Computed properties of NbRu5RhAl5 (I-4m2)

NbRu5RhAl5 was built from NbRu5NiAl5 (I-4m2; itself made from RuAl by substitution) by replacing Ni by Rh.

Method
The DFT code relaxed the cell in r2SCAN, with the DFT code's soft PAW datasets, plane waves to 500 eV, Gaussian smearing of 0.1 eV. A copy was also relaxed with the hybrid HSEsol+SOC, PBEsol and the machine-learned potential SevenNet-l3i5.

Computing times, on virtual CPUs of a shared AMD EPYC server
Method | k-points | One run
r2SCAN | 7×7×7 | 75 s on 1 CPU
PBEsol | 7×7×7 | 48 s on 1 CPU
r2SCAN+rVV10 | 7×7×7 | 2.1 min on 2 CPUs
HSEsol+SOC | 7×7×7 | 11 min on 16 CPUs
SevenNet-l3i5 | n/a | under 1 s on 1 CPU
One run is the wall time to compute the 12-atom cell from scratch, at fixed geometry with those k-points, plus any analysis of its bands, orbitals and charges, which differs between methods.

HSEsol+SOC tends to make a metal's bands too wide and its moments too large, so a GGA is often nearer to measurement. HSEsol is HSE06's screened hybrid on PBEsol in place of PBE. The density of states is a broadened average over interpolated bands, and can be 20% or more from the value at the Fermi level itself.

Structure
The crystal is tetragonal (I-4m2). Its primitive cell in fractional coordinates:
a, b, c = 4.263, 4.263, 9.519 Å; α, β, γ = 102.94°, 77.06°, 90°
Al 0 0 0
Al 0.6689 0.3311 0.6622
Al 0.8327 0.1673 0.3347
Al 0.1673 0.8327 0.6653
Al 0.3311 0.6689 0.3378
Rh 0.25 0.25 0.5
Nb 0.5 0.5 0
Ru 0.5859 0.9141 0.8281
Ru 0.0862 0.4138 0.8275
Ru 0.4138 0.0862 0.1725
Ru 0.75 0.75 0.5
Ru 0.9141 0.5859 0.1719

Properties
Property | r2SCAN | HSEsol+SOC | PBEsol | SevenNet-l3i5
Formation energy (eV/atom) | −0.825 | n/a | −0.731 | −0.743
Volume per atom (Å³) | 13.68 | 13.28 | 13.55 | 14.10
Bulk modulus (GPa) | 227 | n/a | 227 | 207
Density of states within 0.4 eV of E_F (states/eV per atom) | 0.48 | 0.32 | 0.51 | n/a
Shear modulus (GPa) | 122 | n/a | 117 | 71
Debye temperature from elasticity (K) | 527 | n/a | 516 | 407

It has no band gap in r2SCAN, and the states at the Fermi level are mainly Ru d. It has none in HSEsol+SOC either.

Stability
At 0 K, PBEsol finds no imaginary vibration at the zone centre.